Orthorhombic NbMoPd2Si2 from first principles

The starting structure is that of NbPdSi (Pnma), with half of the Nb replaced by Mo in one ordered arrangement.

Structure relaxed by PBE in the program Quantum ESPRESSO. Relaxed separately: the machine-learned potential PET-OMat-S.

Computing times, on virtual CPUs of a shared server
Method | k-points | One run
PBE (Quantum ESPRESSO) | 8×5×4 | 2 min on 8 CPUs
PET-OMat-S | n/a | under 1 s on 1 CPU
One run is the wall time to compute the 12-atom cell from scratch, at fixed geometry with those k-points, plus any analysis of its bands, orbitals and charges, which differs between methods.

The density of states is a broadened average over interpolated bands, and can be 20% or more from the value at the Fermi level itself.

The crystal is orthorhombic (Pmn21). Its primitive cell in extended XYZ format, in Å:
12
Lattice="3.7175 0 0 0 6.4528 0 0 0 7.4832" pbc="T T T"
Si 1.859 3.32 1.008
Si 1.859 0.192 2.747
Si 0 6.261 6.488
Si 0 3.132 4.749
Nb 0 4.701 2.567
Nb 1.859 1.752 6.309
Mo 0 1.419 1.132
Mo 1.859 5.034 4.873
Pd 1.859 5.777 0.498
Pd 1.859 2.601 3.273
Pd 0 0.676 4.24
Pd 0 3.852 7.015

Property | Method and value
Formation energy (eV/atom) | PBE gives −0.532, PET-OMat-S gives −0.549
Volume per atom (Å³) | PBE gives 14.96, PET-OMat-S gives 14.88
Bulk modulus (GPa) | PET-OMat-S gives 194
Density of states within 0.4 eV of E_F (states/eV per atom) | PBE gives 0.58

It has no band gap in PBE, and the states at the Fermi level are mainly Mo d, Nb d and Pd d.

At 0 K, PET-OMat-S finds no imaginary vibration in a supercell of 48 atoms.